Relaxed structures: Sb4SSeTe4

In a sheet of Sb4SSeTe4, one Sb atom in 8 (site 4 of 4) was replaced by Zn or Sn. All runs used one cell of 20 atoms, in which the atoms and the in-plane lattice relaxed.

Zn substituting for Sb (site 4 of 4) in a sheet of Sb4SSeTe4, 1 in 8, relaxed in PBEsol (VASP):
20
Lattice="0 -8.2068 0 7.0883 4.1034 0 0 0 20.2923" pbc="T T F"
Te 4.739 -4.103 6.54
Te 1.114 -6.106 6.567
Te 1.114 -2.1 6.567
Te 4.496 0 6.804
Zn 2.044 0 7.888
Sb 2.34 -4.103 8.3
Sb 5.879 -2.042 8.341
Sb 5.879 2.042 8.341
Te 0.322 0 10.186
Te 0.033 -4.103 10.34
Te 3.524 -1.969 10.298
Te 3.524 1.969 10.298
Sb 4.692 -4.103 12.095
Sb 1.253 -6.18 12.347
Sb 1.253 -2.027 12.347
Sb 4.735 0 12.38
S 2.594 -4.103 13.558
S 2.408 0 13.673
Se 5.925 -2.11 13.773
Se 5.925 2.11 13.773

Sn substituting for Sb (site 4 of 4) in a sheet of Sb4SSeTe4, 1 in 8, spin-polarized, relaxed in PBEsol (VASP):
20
Lattice="0 -8.2651 0 7.1578 4.1326 0 0 0 20.2923" pbc="T T F"
Te 1.201 -6.189 6.537
Te 4.77 -4.133 6.509
Te 1.201 -2.076 6.537
Te 4.78 0 6.539
Sb 2.374 -4.133 8.297
Sb 5.981 -2.064 8.25
Sn 2.385 0 8.318
Sb 5.981 2.064 8.25
Te 3.582 -6.19 10.273
Te 7.144 -4.133 10.306
Te 3.582 -2.075 10.273
Te 7.15 0 10.313
Sb 1.231 -6.193 12.285
Sb 1.231 -2.072 12.285
Sb 4.727 0 12.349
Sb 4.741 -4.133 12.369
S 2.375 -4.133 13.577
S 2.403 0 13.596
Se 5.948 -2.042 13.776
Se 5.948 2.043 13.776
